Relaxed structures: TiMo7

A uniaxial stress strained TiMo7 along [001]. Positive strain is tensile. Indices refer to the conventional cell of the ordered crystal (C2/m). On the cubic axes of the simpler crystal in which Ti and Mo aren't told apart, [001] is of the type <111>. The atoms and the rest of the lattice relaxed, so that the only stress is the imposed one.

TiMo7 (C2/m), relaxed in r2SCAN (VASP):
{"group": "C2/m", "cell": {"a": 5.458, "b": 8.931, "c": 5.446, "beta": 109.37}, "sites": [["Mo", "2b", 0, 0.5, 0], ["Mo", "2c", 0, 0, 0.5], ["Mo", "2d", 0, 0.5, 0.5], ["Mo", "8j", 0.248, 0.2476, 0.7509], ["Ti", "2a", 0, 0, 0]]}

TiMo7 (C2/m), -1% uniaxial strain along [001], relaxed in r2SCAN (VASP):
{"group": "C2/m", "cell": {"a": 5.47, "b": 8.961, "c": 5.391, "beta": 109.14}, "sites": [["Mo", "2b", 0, 0.5, 0], ["Mo", "2c", 0, 0, 0.5], ["Mo", "2d", 0, 0.5, 0.5], ["Mo", "8j", 0.248, 0.2476, 0.7509], ["Ti", "2a", 0, 0, 0]]}

TiMo7 (C2/m), -1% uniaxial strain along [001], relaxed in LDA (Quantum ESPRESSO):
{"group": "C2/m", "cell": {"a": 5.397, "b": 8.818, "c": 5.31, "beta": 109.2}, "sites": [["Mo", "2b", 0, 0.5, 0], ["Mo", "2c", 0, 0, 0.5], ["Mo", "2d", 0, 0.5, 0.5], ["Mo", "8j", 0.2488, 0.2482, 0.7509], ["Ti", "2a", 0, 0, 0]]}

TiMo7 (C2/m), -2% uniaxial strain along [001], relaxed in r2SCAN (VASP):
{"group": "C2/m", "cell": {"a": 5.482, "b": 8.991, "c": 5.337, "beta": 108.92}, "sites": [["Mo", "2b", 0, 0.5, 0], ["Mo", "2c", 0, 0, 0.5], ["Mo", "2d", 0, 0.5, 0.5], ["Mo", "8j", 0.2481, 0.2476, 0.7509], ["Ti", "2a", 0, 0, 0]]}

TiMo7 (C2/m), -2% uniaxial strain along [001], relaxed in LDA (Quantum ESPRESSO):
{"group": "C2/m", "cell": {"a": 5.407, "b": 8.85, "c": 5.257, "beta": 108.96}, "sites": [["Mo", "2b", 0, 0.5, 0], ["Mo", "2c", 0, 0, 0.5], ["Mo", "2d", 0, 0.5, 0.5], ["Mo", "8j", 0.2488, 0.2482, 0.7509], ["Ti", "2a", 0, 0, 0]]}

TiMo7 (C2/m), -3% uniaxial strain along [001], relaxed in r2SCAN (VASP):
{"group": "C2/m", "cell": {"a": 5.493, "b": 9.022, "c": 5.282, "beta": 108.69}, "sites": [["Mo", "2b", 0, 0.5, 0], ["Mo", "2c", 0, 0, 0.5], ["Mo", "2d", 0, 0.5, 0.5], ["Mo", "8j", 0.2482, 0.2477, 0.7508], ["Ti", "2a", 0, 0, 0]]}

TiMo7 (C2/m), -3% uniaxial strain along [001], relaxed in LDA (Quantum ESPRESSO):
{"group": "C2/m", "cell": {"a": 5.419, "b": 8.881, "c": 5.203, "beta": 108.72}, "sites": [["Mo", "2b", 0, 0.5, 0], ["Mo", "2c", 0, 0, 0.5], ["Mo", "2d", 0, 0.5, 0.5], ["Mo", "8j", 0.2489, 0.2483, 0.7509], ["Ti", "2a", 0, 0, 0]]}

TiMo7 (C2/m), -3% uniaxial strain along [001], other dimensions held, relaxed in r2SCAN (VASP):
{"group": "C2/m", "cell": {"a": 5.44, "b": 8.931, "c": 5.282, "beta": 108.83}, "sites": [["Mo", "2b", 0, 0.5, 0], ["Mo", "2c", 0, 0, 0.5], ["Mo", "2d", 0, 0.5, 0.5], ["Mo", "8j", 0.2483, 0.2479, 0.7509], ["Ti", "2a", 0, 0, 0]]}

TiMo7 (C2/m), -3% uniaxial strain along [001], other dimensions held, relaxed in LDA (Quantum ESPRESSO):
{"group": "C2/m", "cell": {"a": 5.37, "b": 8.786, "c": 5.203, "beta": 108.91}, "sites": [["Mo", "2b", 0, 0.5, 0], ["Mo", "2c", 0, 0, 0.5], ["Mo", "2d", 0, 0.5, 0.5], ["Mo", "8j", 0.249, 0.2485, 0.7509], ["Ti", "2a", 0, 0, 0]]}
